Computed properties of Ba7Al3O2 (Cmmm)

This crystal was derived from Ba7In3O2 (Cmmm) by replacing In by Al.

Structure relaxed by PBEsol in a DFT program. Relaxed separately: the hybrid HSE06 and the machine-learned potential SevenNet-l3i5.

Computing times, on virtual CPUs of a shared Intel Xeon server
Method | k-points | One run
PBEsol | 6×6×6 | 2.1 min on 1 CPU
r2SCAN | 6×6×6 | 2.3 min on 1 CPU
HSE06 | 6×6×6 | 68 s on 12 CPUs
SevenNet-l3i5 | n/a | under 1 s on 1 CPU
One run is the wall time to compute the 12-atom cell from scratch, at fixed geometry with those k-points, plus any analysis of its bands, orbitals and charges, which differs between methods.

A machine-learned potential finds that this structure, once disturbed, distorts and gains at least 13 meV per atom. HSE06 tends to make a metal's bands too wide and its moments too large, so a GGA is often nearer to measurement. The density of states is a broadened average over interpolated bands, and can be 20% or more from the value at the Fermi level itself.

Property | Method and value
Formation energy (eV/atom) | PBEsol gives −0.938, HSE06 gives −0.921, SevenNet-l3i5 gives −0.892
Volume per atom (Å³) | PBEsol gives 30.91, HSE06 gives 32.53, SevenNet-l3i5 gives 33.50
Bulk modulus (GPa) | PBEsol gives 34, SevenNet-l3i5 gives 26
Density of states within 0.4 eV of E_F (states/eV per atom) | PBEsol gives 0.65, HSE06 gives 0.52
Shear modulus (GPa) | PBEsol gives 14, SevenNet-l3i5 gives 10

It has no band gap in PBEsol, and the states at the Fermi level are mainly Al p and Ba d. It has none in HSE06 either.

At 0 K, PBEsol finds no imaginary vibration at the zone centre, though r2SCAN in a DFT program finds it unstable against strain.

The crystal is orthorhombic (Cmmm). Its primitive cell in extended XYZ format, in Å:
12
Lattice="5.2442 0 0 0 0 5.4528 2.6221 -12.973 0" pbc="T T T"
O 2.622 -10.246 0
O 5.244 -2.727 0
Al 2.622 0 2.726
Al 2.622 -5.495 2.726
Al 5.244 -7.478 2.726
Ba 0 0 0
Ba 2.622 -7.632 0
Ba 5.244 -5.341 0
Ba 2.622 -2.557 0
Ba 5.244 -10.416 0
Ba 2.622 -10.134 2.726
Ba 5.244 -2.839 2.726